Orthorhombic CsBiV2O7 from first principles

The starting structure is that of CsBiNb2O7 (Pmc21), with Nb replaced by V.

VASP relaxed the atoms and the lattice in PBE+U, with PBE PAW potentials (O, V_pv, Cs_sv, Bi), a 520 eV cutoff, Gaussian smearing of 0.05 eV, U = 3.25 eV on V d and 2×4×4 k-points along the computed cell's own vectors. r2SCAN was run once at that geometry, with no U, from the same starting spins. The spins are collinear and spin–orbit coupling is left out, so no moment has an orbital part. An atom's moment is the part within a sphere round it, so the atoms' moments needn't add up to the cell's.

Computing times, on virtual CPUs of a shared Intel Xeon server
Method | k-points | Work | Runs | Total CPU time
PBE+U (VASP) | 2×4×4 | 1 cell of 22 atoms, relaxed | 4 | 99 min
r2SCAN (VASP) | 2×4×4 | 1 cell of 22 atoms, fixed geometry | 1 | 46 min
A total includes any relaxation, mostly from another method's geometry, and further runs for band edges, spin states, other properties or references, whose cells and meshes can differ.

The PBE+U formation energy is against the pure elements, each relaxed by the same method but with no U on V. It includes the fitted corrections of Wang et al. (2021) that the Materials Project uses: −0.687 eV for each O and −1.700 eV for each V. In a test on known compounds, such values lay typically 0.05 eV per atom from measured enthalpies, and over 0.18 in one case of ten. It doesn't show whether the crystal is stable against other compounds.

Net spin moment of the 22-atom cell: PBE+U gives 0.00 μB, r2SCAN gives 0.01 μB
Formation energy: PBE+U gives −2.198 eV/atom
Volume: PBE+U gives 14.49 Å³ per atom

In PBE+U the state given has no atom with a moment of 0.1 μB or more, and a gap at the computed k-points. Its spins started with sizes of 3 μB on V. The crystal was first relaxed from a start with parallel spins, and two other patterns of signs were then tried at that geometry. Both ended with much the same moments as the first. An order that wasn't tried may lie lower. The relaxation kept the symmetry of the atoms and their starting spins. Any distortions of under 0.02 Å were then averaged out.

The crystal is orthorhombic (Pmc21). Its 22-atom cell in extended XYZ format, in Å:
22
Lattice="11.1495 0 0 0 5.2888 0 0 0 5.407" pbc="T T T"
O 9.06 2.42 0.381
O 9.357 5.131 5.395
O 3.936 4.133 1.361
O 1.793 5.131 5.395
O 1.793 0.158 2.691
O 0 3.655 1.583
O 7.214 1.156 4.065
O 9.06 2.869 3.084
O 0 1.633 4.286
O 2.09 2.869 3.084
O 7.214 4.133 1.361
O 3.936 1.156 4.065
O 2.09 2.42 0.381
O 9.357 0.158 2.691
V 8.873 1.319 3.999
V 2.277 3.969 1.295
V 8.873 3.969 1.295
V 2.277 1.319 3.999
Cs 5.575 1.38 1.329
Cs 5.575 3.908 4.033
Bi 0 1.403 1.078
Bi 0 3.886 3.781

Spin moments in μB, in the same order of atoms:
PBE+U: 0.00 0.00 0.00 0.00 0.00 0.00 0.00 0.00 0.00 0.00 0.00 0.00 0.00 0.00 0.00 0.00 0.00 0.00 0.00 0.00 0.00 0.00
r2SCAN: 0.00 0.00 0.00 0.00 0.00 0.00 0.00 0.00 0.00 0.00 0.00 0.00 0.00 0.00 0.00 0.00 0.00 0.00 0.00 0.00 0.00 0.00